Relaxed structures: YNiP2

In YNiP2, every Ni atom was replaced by Co, Cu or Ir. Each began in the structure of YNiP2, and the atoms and the lattice relaxed within its symmetry.

YNiP2 (I-4m2), relaxed in PBEsol (our DFT code):
{"group": "I-4m2", "cell": {"a": 3.771, "c": 9.083}, "sites": [["Ni", "2c", 0, 0.5, 0.25], ["P", "4e", 0, 0, 0.3738], ["Y", "2a", 0, 0, 0]]}

YNiP2 (I-4m2), relaxed in TM (VASP):
{"group": "I-4m2", "cell": {"a": 3.786, "c": 9.084}, "sites": [["Ni", "2c", 0, 0.5, 0.25], ["P", "4e", 0, 0, 0.3743], ["Y", "2a", 0, 0, 0]]}

YNiP2 (I-4m2), relaxed in optB88-vdW (CP2K):
{"group": "I-4m2", "cell": {"a": 3.824, "c": 9.236}, "sites": [["Ni", "2c", 0, 0.5, 0.25], ["P", "4e", 0, 0, 0.3747], ["Y", "2a", 0, 0, 0]]}

YCoP2 (I-4m2), relaxed in LDA (VASP):
{"group": "I-4m2", "cell": {"a": 3.736, "c": 8.996}, "sites": [["Co", "2c", 0, 0.5, 0.25], ["P", "4e", 0, 0, 0.3682], ["Y", "2a", 0, 0, 0]]}

YCoP2 (I-4m2), relaxed in TM (VASP):
{"group": "I-4m2", "cell": {"a": 3.77, "c": 9.062}, "sites": [["Co", "2c", 0, 0.5, 0.25], ["P", "4e", 0, 0, 0.369], ["Y", "2a", 0, 0, 0]]}

YCoP2 (I-4m2), relaxed in r2SCAN (VASP):
{"group": "I-4m2", "cell": {"a": 3.788, "c": 9.125}, "sites": [["Co", "2c", 0, 0.5, 0.25], ["P", "4e", 0, 0, 0.3687], ["Y", "2a", 0, 0, 0]]}

YCoP2 (I-4m2), relaxed in HSE06 (our DFT code):
{"group": "I-4m2", "cell": {"a": 3.769, "c": 9.075}, "sites": [["Co", "2c", 0, 0.5, 0.25], ["P", "4e", 0, 0, 0.3687], ["Y", "2a", 0, 0, 0]]}

YCoP2 (I-4m2), relaxed in optB88-vdW (CP2K):
{"group": "I-4m2", "cell": {"a": 3.801, "c": 9.233}, "sites": [["Co", "2c", 0, 0.5, 0.25], ["P", "4e", 0, 0, 0.3685], ["Y", "2a", 0, 0, 0]]}

YCuP2 (I-4m2), relaxed in PBEsol (our DFT code):
{"group": "I-4m2", "cell": {"a": 3.836, "c": 9.257}, "sites": [["Cu", "2c", 0, 0.5, 0.25], ["P", "4e", 0, 0, 0.3795], ["Y", "2a", 0, 0, 0]]}

YCuP2 (I-4m2), relaxed in TM (VASP):
{"group": "I-4m2", "cell": {"a": 3.849, "c": 9.261}, "sites": [["Cu", "2c", 0, 0.5, 0.25], ["P", "4e", 0, 0, 0.3797], ["Y", "2a", 0, 0, 0]]}

YCuP2 (I-4m2), relaxed in optB88-vdW (CP2K):
{"group": "I-4m2", "cell": {"a": 3.882, "c": 9.602}, "sites": [["Cu", "2c", 0, 0.5, 0.25], ["P", "4e", 0, 0, 0.3822], ["Y", "2a", 0, 0, 0]]}

YIrP2 (I-4m2), relaxed in LDA (VASP):
{"group": "I-4m2", "cell": {"a": 3.817, "c": 9.626}, "sites": [["Ir", "2c", 0, 0.5, 0.25], ["P", "4e", 0, 0, 0.3814], ["Y", "2a", 0, 0, 0]]}

YIrP2 (I-4m2), relaxed in TM (VASP):
{"group": "I-4m2", "cell": {"a": 3.835, "c": 9.686}, "sites": [["Ir", "2c", 0, 0.5, 0.25], ["P", "4e", 0, 0, 0.3815], ["Y", "2a", 0, 0, 0]]}

YIrP2 (I-4m2), relaxed in r2SCAN (VASP):
{"group": "I-4m2", "cell": {"a": 3.881, "c": 9.636}, "sites": [["Ir", "2c", 0, 0.5, 0.25], ["P", "4e", 0, 0, 0.3805], ["Y", "2a", 0, 0, 0]]}

YIrP2 (I-4m2), relaxed in HSE06 (our DFT code):
{"group": "I-4m2", "cell": {"a": 3.855, "c": 9.634}, "sites": [["Ir", "2c", 0, 0.5, 0.25], ["P", "4e", 0, 0, 0.3809], ["Y", "2a", 0, 0, 0]]}

YIrP2 (I-4m2), relaxed in optB88-vdW (CP2K):
{"group": "I-4m2", "cell": {"a": 3.894, "c": 9.743}, "sites": [["Ir", "2c", 0, 0.5, 0.25], ["P", "4e", 0, 0, 0.3799], ["Y", "2a", 0, 0, 0]]}

YIrP2 (I-4m2), held on the lattice of YNiP2, relaxed in PBEsol (our DFT code):
{"group": "I-4m2", "cell": {"a": 3.771, "c": 9.083}, "sites": [["Ir", "2c", 0, 0.5, 0.25], ["P", "4e", 0, 0, 0.381], ["Y", "2a", 0, 0, 0]]}

YIrP2 (I-4m2), held on the lattice of YNiP2, relaxed in LDA (VASP):
{"group": "I-4m2", "cell": {"a": 3.747, "c": 9.024}, "sites": [["Ir", "2c", 0, 0.5, 0.25], ["P", "4e", 0, 0, 0.3816], ["Y", "2a", 0, 0, 0]]}

YIrP2 (I-4m2), held on the lattice of YNiP2, relaxed in TM (VASP):
{"group": "I-4m2", "cell": {"a": 3.786, "c": 9.084}, "sites": [["Ir", "2c", 0, 0.5, 0.25], ["P", "4e", 0, 0, 0.3812], ["Y", "2a", 0, 0, 0]]}

YIrP2 (I-4m2), held on the lattice of YNiP2, relaxed in r2SCAN (VASP):
{"group": "I-4m2", "cell": {"a": 3.809, "c": 9.127}, "sites": [["Ir", "2c", 0, 0.5, 0.25], ["P", "4e", 0, 0, 0.3812], ["Y", "2a", 0, 0, 0]]}

YIrP2 (I-4m2), held on the lattice of YNiP2, relaxed in HSE06 (our DFT code):
{"group": "I-4m2", "cell": {"a": 3.8, "c": 9.099}, "sites": [["Ir", "2c", 0, 0.5, 0.25], ["P", "4e", 0, 0, 0.381], ["Y", "2a", 0, 0, 0]]}

YIrP2 (I-4m2), held on the lattice of YNiP2, relaxed in optB88-vdW (CP2K):
{"group": "I-4m2", "cell": {"a": 3.824, "c": 9.235}, "sites": [["Ir", "2c", 0, 0.5, 0.25], ["P", "4e", 0, 0, 0.3809], ["Y", "2a", 0, 0, 0]]}
